Relaxed structures: Ba2SrTi3O9

In Ba2SrTi3O9, every Ti atom was replaced by Zr, Sn or Hf. Each began in the structure of Ba2SrTi3O9, and the atoms and the lattice relaxed within its symmetry.

Ba2SrSn3O9 (P4/mmm), relaxed in PBE (VASP):
{"group": "P4/mmm", "cell": {"a": 4.163, "c": 12.487}, "sites": [["Ba", "2g", 0, 0, 0.169], ["O", "1d", 0.5, 0.5, 0.5], ["O", "2f", 0, 0.5, 0], ["O", "2h", 0.5, 0.5, 0.1681], ["O", "4i", 0, 0.5, 0.3393], ["Sn", "1c", 0.5, 0.5, 0], ["Sn", "2h", 0.5, 0.5, 0.3362], ["Sr", "1b", 0, 0, 0.5]]}

Ba2SrSn3O9 (Pm), held on the lattice of Ba2SrTi3O9, relaxed in PBE (VASP):
{"group": "Pm", "cell": {"a": 4.065, "b": 3.967, "c": 12.214, "beta": 90.45}, "sites": [["Ba", "1a", 0.9957, 0, 0.9988], ["Ba", "1a", 0.9962, 0, 0.3372], ["O", "1a", 0.4943, 0, 0.8292], ["O", "1a", 0.496, 0, 0.168], ["O", "1a", 0.4977, 0, 0.5068], ["O", "1b", 0.4956, 0.5, 0], ["O", "1b", 0.4962, 0.5, 0.336], ["O", "1b", 0.4963, 0.5, 0.668], ["O", "1b", 0.9954, 0.5, 0.8279], ["O", "1b", 0.996, 0.5, 0.168], ["O", "1b", 0.9965, 0.5, 0.5081], ["Sn", "1b", 0.4955, 0.5, 0.8321], ["Sn", "1b", 0.4959, 0.5, 0.168], ["Sn", "1b", 0.4964, 0.5, 0.5039], ["Sr", "1a", 0.9959, 0, 0.668]]}
